Crystal record: LaScO (P4/nmm)

LaScO was built from LaInO (P4/nmm) by replacing In by Al, then replacing Al by Sc.

PBEsol: plane-wave DFT (VASP), gave the structure
MACE-MPA-0: machine-learned potential, relaxed for itself
r2SCAN: meta-GGA DFT (VASP), relaxed for itself
TM: meta-GGA DFT (VASP), relaxed for itself

Computing times, on virtual CPUs of a shared Intel Xeon server
Method | k-points | One run
PBEsol (VASP) | 10×10×5 | 4 min on 1 CPU
r2SCAN (VASP) | 10×10×5 | 3.7 min on 2 CPUs
TM (VASP) | 10×10×5 | 2.1 min on 4 CPUs
MACE-MPA-0 | n/a | under 1 s on 1 CPU
One run is the wall time to compute the 6-atom cell from scratch, at fixed geometry with those k-points, plus any analysis of its bands, orbitals and charges, which differs between methods.

A machine-learned potential finds that this structure, once disturbed, distorts and gains at least 21 meV per atom. TM is Tao and Mo's meta-GGA, which comes from an expansion of the density matrix. The density of states is a broadened average over interpolated bands, and can be 20% or more from the value at the Fermi level itself.

Property | PBEsol | MACE-MPA-0 | r2SCAN | TM
Formation energy (eV/atom) | −1.745 | −1.757 | n/a | −1.745
Volume per atom (Å³) | 24.52 | 25.69 | 25.45 | 24.99
Bulk modulus (GPa) | 53 | 39 | 54 | n/a
Density of states at E_F (states/eV per atom) | 1.25 | n/a | 0.86 | 1.11
Shear modulus (GPa) | 20 | 14 | 23 | n/a
Debye temperature from elasticity (K) | 244 | 204 | 259 | n/a

It has no band gap in PBEsol, and the states at the Fermi level are mainly Sc d. PBEsol in the program GPAW has no result, as it didn't converge within the allowed steps.

At 0 K, PBEsol finds no imaginary vibration at the zone centre, though MACE-MPA-0 finds it unstable, with imaginary vibration in a supercell of 24 atoms (down to 86i cm⁻¹).

The crystal is tetragonal (P4/nmm). Its primitive cell in fractional coordinates:
a, b, c = 4.101, 4.101, 8.748 Å; α, β, γ = 90°, 90°, 90°
O 0 0 0
O 0.5 0.5 0
Sc 0.5 0 0.5549
Sc 0 0.5 0.4451
La 0.5 0 0.1336
La 0 0.5 0.8664